Relaxed structures: CuGaS2

In CuGaS2, one Cu atom in 8 was replaced by Zr or Hf. All runs used one cell of 32 atoms, in which the atoms and the lattice relaxed.

Zr substituting for Cu in CuGaS2 (I-42d), 1 in 8, spin-polarized, relaxed in r2SCAN (VASP):
{"group": "I-4", "cell": {"a": 7.622, "c": 21.296}, "sites": [["Cu", "2a", 0, 0, 0], ["Cu", "2b", 0, 0, 0.5], ["Cu", "2c", 0, 0.5, 0.25], ["Cu", "8g", 0.242, 0.7517, 0.1237], ["Ga", "4e", 0, 0, 0.2498], ["Ga", "4f", 0, 0.5, 0.5025], ["Ga", "8g", 0.2413, 0.2559, 0.1208], ["S", "8g", 0.0009, 0.7526, 0.9378], ["S", "8g", 0.0016, 0.2396, 0.6803], ["S", "8g", 0.0023, 0.2527, 0.187], ["S", "8g", 0.0055, 0.253, 0.4402], ["Zr", "2d", 0, 0.5, 0.75]]}

Zr substituting for Cu in CuGaS2 (I-42d), 1 in 8, spin-polarized, relaxed in PBEsol (Quantum ESPRESSO):
{"group": "I-4", "cell": {"a": 7.561, "c": 21.167}, "sites": [["Cu", "2a", 0, 0, 0], ["Cu", "2b", 0, 0, 0.5], ["Cu", "2c", 0, 0.5, 0.25], ["Cu", "8g", 0.2415, 0.7527, 0.1242], ["Ga", "4e", 0, 0, 0.2501], ["Ga", "4f", 0, 0.5, 0.5024], ["Ga", "8g", 0.2415, 0.2562, 0.1207], ["S", "8g", 0.0006, 0.2536, 0.1877], ["S", "8g", 0.0013, 0.7575, 0.6808], ["S", "8g", 0.0019, 0.2452, 0.9377], ["S", "8g", 0.0098, 0.2506, 0.44], ["Zr", "2d", 0, 0.5, 0.75]]}

Hf substituting for Cu in CuGaS2 (I-42d), 1 in 8, spin-polarized, relaxed in r2SCAN (VASP):
{"group": "I-4", "cell": {"a": 7.615, "c": 21.293}, "sites": [["Cu", "2a", 0, 0, 0], ["Cu", "2b", 0, 0, 0.5], ["Cu", "2c", 0, 0.5, 0.25], ["Cu", "8g", 0.241, 0.7529, 0.1238], ["Ga", "4e", 0, 0, 0.2499], ["Ga", "4f", 0, 0.5, 0.5017], ["Ga", "8g", 0.2425, 0.2546, 0.1208], ["Hf", "2d", 0, 0.5, 0.75], ["S", "8g", 0.0004, 0.7521, 0.9382], ["S", "8g", 0.0004, 0.2465, 0.6816], ["S", "8g", 0.0035, 0.2524, 0.187], ["S", "8g", 0.0061, 0.252, 0.4396]]}

Hf substituting for Cu in CuGaS2 (I-42d), 1 in 8, spin-polarized, relaxed in PBEsol (Quantum ESPRESSO):
{"group": "I-4", "cell": {"a": 7.546, "c": 21.311}, "sites": [["Cu", "2a", 0, 0, 0], ["Cu", "2b", 0, 0, 0.5], ["Cu", "2c", 0, 0.5, 0.25], ["Cu", "8g", 0.2403, 0.7555, 0.1245], ["Ga", "4e", 0, 0, 0.2485], ["Ga", "4f", 0, 0.5, 0.5017], ["Ga", "8g", 0.2417, 0.2561, 0.1199], ["Hf", "2d", 0, 0.5, 0.75], ["S", "8g", 0.0016, 0.2551, 0.1873], ["S", "8g", 0.0026, 0.2453, 0.9383], ["S", "8g", 0.0027, 0.7545, 0.6815], ["S", "8g", 0.0124, 0.2497, 0.4396]]}
